Relaxed structures: WMo2ReS8

A uniaxial stress strained WMo2ReS8 along [010]. Positive strain is tensile. Indices refer to the conventional cell of the ordered crystal (Cm). The atoms and the rest of the lattice relaxed, so that the only stress is the imposed one.

WMo2ReS8 (Cm), relaxed in PBE+D3(BJ) (VASP):
{"group": "Cm", "cell": {"a": 24.749, "b": 3.137, "c": 5.457, "beta": 102.69}, "sites": [["Mo", "2a", 0.125, 0.5, 0.3098], ["Mo", "2a", 0.3749, 0, 0.7077], ["Re", "2a", 0.125, 0, 0.7729], ["S", "2a", 0.0576, 0, 0.3902], ["S", "2a", 0.0624, 0.5, 0.8968], ["S", "2a", 0.1877, 0.5, 0.0218], ["S", "2a", 0.1924, 0, 0.5241], ["S", "2a", 0.3098, 0.5, 0.4765], ["S", "2a", 0.3098, 0, 0.9772], ["S", "2a", 0.4401, 0, 0.1062], ["S", "2a", 0.4402, 0.5, 0.6071], ["W", "2a", 0.375, 0.5, 0.2098]]}

WMo2ReS8 (Cm), -1.5% uniaxial strain along [010], relaxed in r2SCAN+D3(BJ) (VASP):
{"group": "Cm", "cell": {"a": 25.337, "b": 3.116, "c": 5.522, "beta": 102.56}, "sites": [["Mo", "2a", 0.125, 0.5, 0.3118], ["Mo", "2a", 0.3749, 0, 0.7069], ["Re", "2a", 0.125, 0, 0.7718], ["S", "2a", 0.0596, 0, 0.394], ["S", "2a", 0.0645, 0.5, 0.9001], ["S", "2a", 0.1856, 0.5, 0.021], ["S", "2a", 0.1904, 0, 0.5244], ["S", "2a", 0.3117, 0.5, 0.4763], ["S", "2a", 0.3118, 0, 0.9779], ["S", "2a", 0.4381, 0, 0.1032], ["S", "2a", 0.4383, 0.5, 0.6033], ["W", "2a", 0.375, 0.5, 0.2094]]}

WMo2ReS8 (Cm), -1.5% uniaxial strain along [010], relaxed in PBE+D3(BJ) (VASP):
{"group": "Cm", "cell": {"a": 24.841, "b": 3.09, "c": 5.474, "beta": 102.71}, "sites": [["Mo", "2a", 0.125, 0.5, 0.311], ["Mo", "2a", 0.3749, 0, 0.7072], ["Re", "2a", 0.125, 0, 0.7722], ["S", "2a", 0.0573, 0, 0.3913], ["S", "2a", 0.0623, 0.5, 0.8983], ["S", "2a", 0.1878, 0.5, 0.0238], ["S", "2a", 0.1927, 0, 0.5261], ["S", "2a", 0.3098, 0.5, 0.4748], ["S", "2a", 0.3098, 0, 0.9754], ["S", "2a", 0.4402, 0, 0.1047], ["S", "2a", 0.4402, 0.5, 0.6059], ["W", "2a", 0.3751, 0.5, 0.2094]]}

WMo2ReS8 (Cm), -3% uniaxial strain along [010], relaxed in r2SCAN+D3(BJ) (VASP):
{"group": "Cm", "cell": {"a": 25.422, "b": 3.069, "c": 5.54, "beta": 102.55}, "sites": [["Mo", "2a", 0.125, 0.5, 0.3134], ["Mo", "2a", 0.3749, 0, 0.7062], ["Re", "2a", 0.125, 0, 0.771], ["S", "2a", 0.0592, 0, 0.3953], ["S", "2a", 0.0645, 0.5, 0.902], ["S", "2a", 0.1856, 0.5, 0.0228], ["S", "2a", 0.1908, 0, 0.5264], ["S", "2a", 0.3117, 0.5, 0.4747], ["S", "2a", 0.3118, 0, 0.9762], ["S", "2a", 0.4382, 0, 0.1015], ["S", "2a", 0.4383, 0.5, 0.6018], ["W", "2a", 0.3751, 0.5, 0.2088]]}

WMo2ReS8 (Cm), -3% uniaxial strain along [010], relaxed in PBE+D3(BJ) (VASP):
{"group": "Cm", "cell": {"a": 24.916, "b": 3.043, "c": 5.49, "beta": 102.66}, "sites": [["Mo", "2a", 0.125, 0.5, 0.312], ["Mo", "2a", 0.3749, 0, 0.7067], ["Re", "2a", 0.125, 0, 0.7716], ["S", "2a", 0.057, 0, 0.3927], ["S", "2a", 0.0623, 0.5, 0.9002], ["S", "2a", 0.1878, 0.5, 0.0252], ["S", "2a", 0.193, 0, 0.5277], ["S", "2a", 0.3097, 0, 0.9741], ["S", "2a", 0.3097, 0.5, 0.4734], ["S", "2a", 0.4402, 0, 0.1028], ["S", "2a", 0.4403, 0.5, 0.6044], ["W", "2a", 0.3751, 0.5, 0.2091]]}

WMo2ReS8 (Cm), -4.5% uniaxial strain along [010], relaxed in r2SCAN+D3(BJ) (VASP):
{"group": "Cm", "cell": {"a": 25.512, "b": 3.021, "c": 5.557, "beta": 102.55}, "sites": [["Mo", "2a", 0.125, 0.5, 0.3148], ["Mo", "2a", 0.3749, 0, 0.7055], ["Re", "2a", 0.125, 0, 0.7704], ["S", "2a", 0.0589, 0, 0.3964], ["S", "2a", 0.0645, 0.5, 0.9037], ["S", "2a", 0.1855, 0.5, 0.0245], ["S", "2a", 0.1911, 0, 0.5282], ["S", "2a", 0.3117, 0.5, 0.4731], ["S", "2a", 0.3117, 0, 0.9747], ["S", "2a", 0.4382, 0, 0.0998], ["S", "2a", 0.4384, 0.5, 0.6005], ["W", "2a", 0.3751, 0.5, 0.2083]]}

WMo2ReS8 (Cm), -4.5% uniaxial strain along [010], relaxed in PBE+D3(BJ) (VASP):
{"group": "Cm", "cell": {"a": 25.009, "b": 2.996, "c": 5.506, "beta": 102.65}, "sites": [["Mo", "2a", 0.125, 0.5, 0.3132], ["Mo", "2a", 0.3749, 0, 0.706], ["Re", "2a", 0.125, 0, 0.7716], ["S", "2a", 0.0568, 0, 0.3942], ["S", "2a", 0.0623, 0.5, 0.9021], ["S", "2a", 0.1878, 0.5, 0.0271], ["S", "2a", 0.1932, 0, 0.5297], ["S", "2a", 0.3097, 0.5, 0.4716], ["S", "2a", 0.3097, 0, 0.9723], ["S", "2a", 0.4402, 0, 0.1009], ["S", "2a", 0.4404, 0.5, 0.6029], ["W", "2a", 0.3751, 0.5, 0.2084]]}

WMo2ReS8 (Cm), -4.5% uniaxial strain along [010], other dimensions held, relaxed in r2SCAN+D3(BJ) (VASP):
{"group": "Cm", "cell": {"a": 25.223, "b": 3.021, "c": 5.504, "beta": 102.58}, "sites": [["Mo", "2a", 0.125, 0.5, 0.3134], ["Mo", "2a", 0.3749, 0, 0.7063], ["Re", "2a", 0.125, 0, 0.7707], ["S", "2a", 0.058, 0, 0.3944], ["S", "2a", 0.0635, 0.5, 0.9016], ["S", "2a", 0.1866, 0.5, 0.0246], ["S", "2a", 0.192, 0, 0.5279], ["S", "2a", 0.3108, 0.5, 0.4733], ["S", "2a", 0.3108, 0, 0.9747], ["S", "2a", 0.4391, 0, 0.1016], ["S", "2a", 0.4393, 0.5, 0.6026], ["W", "2a", 0.3751, 0.5, 0.2089]]}

WMo2ReS8 (Cm), -4.5% uniaxial strain along [010], other dimensions held, relaxed in PBE+D3(BJ) (VASP):
{"group": "Cm", "cell": {"a": 24.749, "b": 2.996, "c": 5.457, "beta": 102.69}, "sites": [["Mo", "2a", 0.125, 0.5, 0.3116], ["Mo", "2a", 0.3749, 0, 0.7064], ["Re", "2a", 0.125, 0, 0.7726], ["S", "2a", 0.056, 0, 0.3926], ["S", "2a", 0.0612, 0.5, 0.9], ["S", "2a", 0.1889, 0.5, 0.0274], ["S", "2a", 0.194, 0, 0.5296], ["S", "2a", 0.3088, 0.5, 0.4715], ["S", "2a", 0.3088, 0, 0.9721], ["S", "2a", 0.4411, 0, 0.1026], ["S", "2a", 0.4412, 0.5, 0.6047], ["W", "2a", 0.3751, 0.5, 0.2088]]}
